Ti8Fe2ZnCd (I4/mmm)

This crystal was modelled from Ti4FeZn (P4/mmm) by replacing 50% of the Zn by Cd in an ordered pattern.

The geometry is from r2SCAN (our DFT code, 500 eV cutoff) under symmetry constraints. Values from the hybrid HSE06 (our DFT code) and PBEsol (our DFT code) follow a separate relaxation.

Computing times, on virtual CPUs of a shared AMD EPYC server
Method | k-points | One run
r2SCAN (our DFT code) | 8×8×8 | 2 min on 1 CPU
r2SCAN (VASP) | 8×8×8 | not given
PBEsol (our DFT code) | 8×8×8 | 74 s on 1 CPU
r2SCAN+rVV10 (our DFT code) | 8×8×8 | 85 s on 1 CPU
MS-PBEl (VASP) | 8×8×8 | not given
HSE06 (our DFT code) | 8×8×8 | 80 s on 16 CPUs
One run is the wall time to compute the 12-atom cell from scratch, at fixed geometry with those k-points, plus any analysis of its bands, orbitals and charges, which differs between methods.

The properties listed below are for a state with no moment on Fe. HSE06 tends to make a metal's bands too wide and its moments too large, so a GGA is often nearer to measurement. The density of states is a broadened average over interpolated bands, and can be 20% or more from the value at the Fermi level itself.

The crystal is tetragonal (I4/mmm). Its primitive cell in POSCAR format:
Ti8Fe2ZnCd
1.0
-2.9554 2.9554 0
-2.9554 -2.9554 0
2.9554 0 10.7249
Ti Fe Cd Zn
8 2 1 1
Direct
0.1563 0.1563 0.3126
0.6563 0.6563 0.3126
0.3437 0.3437 0.6874
0.8437 0.8437 0.6874
0.0685 0.5685 0.1371
0.5684 0.0684 0.1368
0.4315 0.9315 0.8629
0.9316 0.4316 0.8632
0 0 0
0.5 0.5 0
0.25 0.75 0.5
0.75 0.25 0.5

At 0 K, r2SCAN finds no imaginary vibration at the zone centre, though the machine-learned potential SevenNet-0 finds it unstable, with imaginary vibration at the zone centre (down to 63i cm⁻¹). Its r2SCAN energy of mixing from Ti4FeZn and Ti4FeCd in the P4/mmm structure is +11 meV/atom.

Formation energy (eV/atom): r2SCAN gives −0.116, HSE06 gives −0.025, PBEsol gives −0.202
Volume per atom (Å³): r2SCAN gives 15.61, HSE06 gives 15.62, PBEsol gives 15.20
Bulk modulus (GPa): PBEsol gives 135
Density of states within 0.4 eV of E_F (states/eV per atom): r2SCAN gives 0.70, HSE06 gives 0.48, PBEsol gives 0.81

It has no band gap in r2SCAN, and the states at the Fermi level are mainly Ti d. It has none in HSE06 either.